Relaxed structures: HfSnS3Se

In HfSnS3Se, one S atom in 12 (site 1 of 3) was replaced by P or Br. All runs used one cell of 24 atoms, in which the atoms and the lattice relaxed.

HfSnS3Se (Imm2), relaxed in r2SCAN:
{"group": "Imm2", "cell": {"a": 7.352, "b": 7.502, "c": 10.666}, "sites": [["Hf", "4c", 0.2495, 0, 0.8821], ["S", "4c", 0.2402, 0.5, 0.6225], ["S", "4d", 0, 0.2347, 0.8715], ["S", "4d", 0, 0.2649, 0.3772], ["Se", "4c", 0.2414, 0.5, 0.1235], ["Sn", "4d", 0, 0.2499, 0.6233]]}

HfSnS3Se (Imm2), relaxed in PBEsol:
{"group": "Imm2", "cell": {"a": 7.253, "b": 7.458, "c": 10.542}, "sites": [["Hf", "4c", 0.2492, 0, 0.8837], ["S", "4c", 0.2436, 0.5, 0.6244], ["S", "4d", 0, 0.236, 0.8738], ["S", "4d", 0, 0.2635, 0.3734], ["Se", "4c", 0.2362, 0.5, 0.1227], ["Sn", "4d", 0, 0.2488, 0.6221]]}

P substituting for S (site 1 of 3) in HfSnS3Se (Imm2), 1 in 12, spin-polarized, relaxed in r2SCAN:
24
Lattice="-7.279 0 0 0 -7.4444 0.0709 0 -0.101 10.918" pbc="T T T"
Sn -3.64 -1.878 1.174
S -5.405 -0.054 1.33
S -1.874 -0.054 1.33
Sn -3.64 -5.643 1.49
Se -5.528 -3.745 1.479
Se -1.752 -3.745 1.479
P 0 -5.552 3.827
S -3.64 -1.939 4.05
S -3.64 -5.498 4.116
Hf -5.435 -3.64 4.23
Hf -1.844 -3.64 4.23
S 0 -1.937 4.236
Sn 0 -5.772 6.324
S -5.541 -3.875 6.779
S -1.738 -3.875 6.779
Se -5.397 -0.107 6.911
Se -1.883 -0.107 6.911
Sn 0 -2.011 7.012
S 0 -1.853 9.572
S -3.64 -1.821 9.568
Hf -5.504 -7.433 9.734
Hf -1.776 -7.433 9.734
S 0 -5.769 9.745
S -3.64 -5.72 9.756

P substituting for S (site 1 of 3) in HfSnS3Se (Imm2), 1 in 12, spin-polarized, relaxed in PBEsol:
24
Lattice="-7.1573 0 0 0 -7.4125 0.0191 0 -0.0272 10.6473" pbc="T T T"
Sn -3.579 -1.895 1.119
S -5.358 -0.051 1.309
S -1.799 -0.051 1.309
Se -5.501 -3.773 1.427
Se -1.656 -3.773 1.427
Sn -3.579 -5.633 1.48
P 0 -5.492 3.646
S -3.579 -1.913 3.85
S -3.579 -5.47 4.098
S 0 -1.892 4.106
Hf -5.353 -3.613 4.155
Hf -1.804 -3.613 4.155
Sn 0 -5.684 6.231
S -5.399 -3.787 6.665
S -1.759 -3.787 6.665
Se -5.24 -0.085 6.674
Se -1.917 -0.085 6.674
Sn 0 -1.938 6.858
S 0 -5.638 9.162
S -3.579 -1.721 9.2
Hf -5.39 -7.317 9.428
Hf -1.768 -7.317 9.428
S 0 -1.753 9.441
S -3.579 -5.584 9.471

Br substituting for S (site 1 of 3) in HfSnS3Se (Imm2), 1 in 12, relaxed in r2SCAN:
24
Lattice="-7.3894 0 0 0 -7.4853 0.0564 0 -0.0796 10.8798" pbc="T T T"
Sn -3.695 -5.612 1.342
Sn -3.695 -1.884 1.261
S -5.489 -0.017 1.26
S -1.9 -0.017 1.26
Se -5.636 -3.731 1.439
Se -1.753 -3.731 1.439
Br 0 -5.689 4.007
S -3.695 -5.493 4.028
S -3.695 -1.961 4.087
Hf -5.455 -3.687 4.162
Hf -1.934 -3.687 4.162
S 0 -2.046 4.156
S -5.614 -3.823 6.699
S -1.775 -3.823 6.699
Sn 0 -1.912 6.792
Se -5.465 -7.501 6.912
Se -1.925 -7.501 6.912
Sn 0 -5.649 7.133
S 0 -1.843 9.432
S -3.695 -5.814 9.616
S 0 -5.781 9.639
S -3.695 -1.873 9.552
Hf -5.533 -0.108 9.596
Hf -1.857 -0.108 9.596

Br substituting for S (site 1 of 3) in HfSnS3Se (Imm2), 1 in 12, relaxed in PBEsol:
24
Lattice="-7.2844 0 0 0 -7.4253 0.049 0 -0.069 10.7751" pbc="T T T"
Sn -3.642 -5.553 1.3
Sn -3.642 -1.872 1.261
S -5.439 -0.011 1.26
S -1.846 -0.011 1.26
Se -5.606 -3.7 1.416
Se -1.678 -3.7 1.416
Br 0 -5.657 3.977
S -3.642 -5.458 3.986
Hf -5.38 -3.657 4.125
Hf -1.904 -3.657 4.125
S 0 -2.009 4.072
S -3.642 -1.923 4.065
S -5.508 -3.784 6.64
S -1.777 -3.784 6.64
Sn 0 -1.878 6.707
Se -5.343 -7.431 6.832
Se -1.941 -7.431 6.832
Sn 0 -5.602 7.06
S 0 -1.839 9.346
S -3.642 -1.871 9.445
S -3.642 -5.749 9.476
Hf -5.457 -0.106 9.513
Hf -1.828 -0.106 9.513
S 0 -5.717 9.572
